HgZn2Sn (F-43m)

This crystal was modelled from HgZn2Pb (F-43m; itself made from LiIn by substitution) by replacing Pb by Sn.

We optimised the atoms and lattice with plane-wave PBEsol in GPAW, keeping the symmetry. For comparison we relaxed it with the machine-learned potential PET-OMat-S and PBE (VASP).

Computing times, on virtual CPUs of a shared server
Method | k-points | One run
PBEsol (GPAW) | 10×10×10 | 3.3 min on 2 CPUs
PBE (VASP) | 10×10×10 | not given
r2SCAN (GPAW) | 10×10×10 | 10 min on 2 CPUs
PET-OMat-S | n/a | under 1 s on 1 CPU
One run is the wall time to compute the 4-atom cell from scratch, at fixed geometry with those k-points, plus any analysis of its bands, orbitals and charges, which differs between methods.

A machine-learned potential finds that this structure, once disturbed, distorts and gains at least 100 meV per atom. The density of states is a broadened average over interpolated bands, and can be 20% or more from the value at the Fermi level itself. The Fermi velocity is from interpolated bands, which at times puts it 10 to 20% too low.

data_HgZn2Sn
_symmetry_space_group_name_H-M 'F-43m'
_symmetry_Int_Tables_number 216
_cell_length_a 6.864
_cell_length_b 6.864
_cell_length_c 6.864
_cell_angle_alpha 90
_cell_angle_beta 90
_cell_angle_gamma 90
loop_
_atom_site_label
_atom_site_fract_x
_atom_site_fract_y
_atom_site_fract_z
Zn1 0 0 0.5
Zn2 0.25 0.25 0.75
Hg1 0.25 0.25 0.25
Sn1 0 0 0

Property | PBEsol | PET-OMat-S | PBE
Formation energy (eV/atom) | 0.199 | 0.190 | 0.203
Volume per atom (Å³) | 20.21 | 21.76 | 21.80
Density of states at E_F (states/eV per atom) | 0.38 | n/a | 0.44
Mean Fermi velocity (10⁵ m/s) | 11.4 | n/a | 10.8

It has no band gap in PBEsol.

At 0 K, PET-OMat-S finds it unstable against strain. In PBEsol it is unstable against its elements.